Computed properties of Cu5CdO6 (Cm)

This crystal was built from Mg5ZnO6 (Cm; itself made from MgO by substitution) by replacing Zn by Cd, then replacing Mg by Cu.

Method
We optimised the atoms and lattice with plane-wave PBEsol, keeping the symmetry. For comparison we relaxed it with the machine-learned potential MACE-MPA-0.

Computing times, on virtual CPUs of a shared Intel Xeon (Granite Rapids) server
Method | k-points | One run
PBEsol | 10×10×5 | 2.6 min on 2 CPUs
r2SCAN | 10×10×5 | 4.4 min on 2 CPUs
MACE-MPA-0 | n/a | under 1 s on 1 CPU
One run is the wall time to compute the 12-atom cell from scratch, at fixed geometry with those k-points, plus any analysis of its bands, orbitals and charges, which differs between methods.

An atom moved by 1.0 Å as the cell relaxed, so its bonds may not be those that it was built with. The density of states is a broadened average over interpolated bands, and can be 20% or more from the value at the Fermi level itself.

Structure
The crystal is monoclinic (Cm). Its primitive cell in extended XYZ format, in Å:
12
Lattice="-5.2193 -1.9118 -0.0525 -5.2193 1.9118 -0.0525 0.0827 0 -7.0133" pbc="T T T"
O -2.421 0 -6.142
O -9.064 0 -0.382
O -8.3 0 -3.814
O -5.562 0 -5.939
O -4.852 0 -2.141
O -1.174 0 -3.001
Cu -4.051 0 -0.336
Cu -7.304 0 -6.541
Cu -3.011 0 -4.223
Cu -6.616 0 -2.896
Cu -9.803 0 -2.258
Cd 0.022 0 -5.035

Properties
Property | PBEsol | MACE-MPA-0
Formation energy (eV/atom) | −0.533 | −0.654
Volume per atom (Å³) | 11.66 | 12.40
Bulk modulus (GPa) | n/a | 50
Density of states within 0.4 eV of E_F (states/eV per atom) | 0.51 | n/a

It has no band gap in PBEsol, and the states at the Fermi level are mainly Cu d and O p.

Stability
At 0 K, MACE-MPA-0 finds no imaginary vibration in a supercell of 48 atoms.